Computed properties of CsMg3CdSb3 (Pmm2)

This crystal was derived from CsMg3CdAs3 (Pmm2) by replacing As by Sb.

How was it computed?
We optimised the atoms and lattice with plane-wave r2SCAN in VASP, keeping the symmetry. We then ran the hybrid HSE06 (VASP) on the result. For comparison we relaxed it with PBEsol (VASP).

Computing times, on virtual CPUs of a shared Intel Xeon server
Method | k-points | One run
r2SCAN (VASP) | 6×6×2 | 3.7 min on 1 CPU
PBEsol (VASP) | 6×6×2 | 1.9 min on 1 CPU
r2SCAN+D3(BJ) (VASP) | 6×6×2 | 5.1 min on 1 CPU
SCAN0 (VASP) | 3×3×1 | 74 s on 2 CPUs
HSE06 (VASP) | 3×3×1 | 88 s on 2 CPUs
One run is the wall time to compute the 8-atom cell from scratch, at fixed geometry with those k-points, plus any analysis of its bands, orbitals and charges, which differs between methods.

Spin-orbit coupling is left out of the properties listed below, though the crystal holds Sb.

Where are the atoms?
data_CsMg3CdSb3
_symmetry_space_group_name_H-M 'Pmm2'
_symmetry_Int_Tables_number 25
_cell_length_a 4.719
_cell_length_b 4.746
_cell_length_c 11.569
_cell_angle_alpha 90
_cell_angle_beta 90
_cell_angle_gamma 90
loop_
_atom_site_label
_atom_site_fract_x
_atom_site_fract_y
_atom_site_fract_z
Mg1 0 0.5 0.339
Mg2 0.5 0 0.3387
Mg3 0.5 0 0.6556
Sb1 0 0 0.494
Sb2 0.5 0.5 0.2063
Sb3 0.5 0.5 0.7936
Cd1 0 0.5 0.6569
Cs1 0 0 0.9997

What does the calculation predict?
Property | r2SCAN | HSE06 | PBEsol
Band gap (eV) | 0.98 | 1.20 | 0.63
Formation energy (eV/atom) | −0.555 | n/a | −0.417
Volume per atom (Å³) | 32.39 | n/a | 31.22
Bulk modulus (GPa) | 24 | n/a | 24
Harmonic-mean electron mass (m_e) | 0.238 | n/a | 0.218
Harmonic-mean hole mass (m_e) | 0.33 | n/a | 0.50

In r2SCAN the gap is direct; the valence edge is mainly Sb p; the conduction edge is mainly Cd s and Mg s. SCAN0 typically makes a semiconductor's gap 0.7 eV too wide. The hybrid SCAN0 in the program VASP disagrees on the band gap, giving 1.97 eV.

What is known of its stability?
At 0 K, PBEsol finds no imaginary vibration at the zone centre.